Relaxed structures: Pt3Fe

The amount of Ru in Pt3Fe was varied, by putting it in place of one Fe atom in cells of 32 and 16 atoms. In each cell the atoms and the lattice relaxed.

Ru substituting for Fe in Pt3Fe (Pm-3m), 12.5% Ru, spin-polarized, not the ground state, relaxed in PBEsol (Quantum ESPRESSO) (doubtful):
{"group": "Pm-3m", "cell": {"a": 7.715}, "sites": [["Fe", "1b", 0.5, 0.5, 0.5], ["Fe", "3c", 0, 0.5, 0.5], ["Fe", "3d", 0, 0, 0.5], ["Pt", "12i", 0, 0.2512, 0.2512], ["Pt", "12j", 0.2505, 0.2505, 0.5], ["Ru", "1a", 0, 0, 0]]}

Ru substituting for Fe in Pt3Fe (Pm-3m), 25% Ru, spin-polarized, not the ground state, relaxed in PBEsol (Quantum ESPRESSO) (doubtful):
{"group": "Im-3m", "cell": {"a": 7.723}, "sites": [["Fe", "6b", 0, 0, 0.5], ["Pt", "24h", 0, 0.2507, 0.2507], ["Ru", "2a", 0, 0, 0]]}
